Crystal record: PbCr4O9 (P2/c)

The starting structure is that of CaBi4O9 (P2/c), with Bi replaced by Cr, and Ca replaced by Pb.

VASP relaxed the atoms and the lattice in PBE+U, with PBE PAW potentials (O, Cr_pv, Pb_d), a 520 eV cutoff, Gaussian smearing of 0.05 eV, U = 3.7 eV on Cr d and 4×5×3 k-points along the computed cell's own vectors. r2SCAN was run once at that geometry, with no U, from the same starting spins. Its potential for Cr has the 3p shell in the core. The spins are collinear and spin–orbit coupling is left out, so no moment has an orbital part. An atom's moment is the part within a sphere round it, so the atoms' moments needn't add up to the cell's. In a test, such moments on V to Ni lay typically 0.2 to 0.4 μB from measured ordered moments. In a test, a search of spin orders like the one below ended with antiparallel spins for three in four known antiferromagnets, and with parallel ones for seven in eight ferromagnets.

Computing times, on virtual CPUs of a shared Intel Xeon server
Method | k-points | Work | Runs | Total CPU time
PBE+U (VASP) | 4×5×3 | 1 cell of 28 atoms, relaxed | 7 | 7.4 h
r2SCAN (VASP) | 4×5×3 | 1 cell of 28 atoms, fixed geometry | 1 | 2.4 h
A total includes any relaxation, mostly from another method's geometry, and further runs for band edges, spin states, other properties or references, whose cells and meshes can differ.

The PBE+U formation energy is against the pure elements, each relaxed by the same method but with no U on Cr. It includes the fitted corrections of Wang et al. (2021) that the Materials Project uses: −0.687 eV for each O and −1.999 eV for each Cr. In a test on known compounds, such values lay typically 0.05 eV per atom from measured enthalpies, and over 0.18 in one case of ten. It doesn't show whether the crystal is stable against other compounds.

The crystal is monoclinic, P2/c (No. 13), with a = 7.507 Å, b = 5.024 Å, c = 10.462 Å, β = 129.6°. These and the sites are of the conventional cell, and the computed one has 28 atoms.

Element | Site | Position | Spin moment in PBE+U (μB) | Spin moment in r2SCAN (μB)
O | 2f | 1/2, 0.5543, 1/4 | −0.13 | −0.10
O | 4g | 0.2161, 0.0795, 0.1966 | −0.06 | −0.01
O | 4g | 0.3306, 0.0613, 0.0020 | −0.09 | −0.06
O | 4g | 0.6940, 0.4478, 0.0531 | −0.09 | −0.06
O | 4g | 0.0749, 0.5916, 0.1302 | −0.18 | −0.16
Cr | 4g | 0.2194, 0.3434, 0.0676 | 2.40 | 2.33
Cr | 4g | 0.5738, 0.2265, 0.6202 | 2.96 | 2.85
Pb | 2e | 0, 0.2277, 1/4 | 0.06 | 0.08

Property | Method and value
Net spin moment of the 28-atom cell | PBE+U gives 20.00 μB, r2SCAN gives 20.00 μB
Formation energy | PBE+U gives −1.838 eV/atom
Volume | PBE+U gives 10.86 Å³ per atom

In PBE+U the state given has parallel spins, and a gap at the computed k-points. Its spins started with sizes of 4 μB on Cr. The crystal was first relaxed from a start with parallel spins, and two other patterns of signs were then tried at that geometry. The first state is the one given. The nearest other had antiparallel spins that cancel, and lay 39 meV per atom of Cr above it. An order that wasn't tried may lie lower. The relaxation kept the symmetry of the atoms and their starting spins. Any distortions of under 0.02 Å were then averaged out.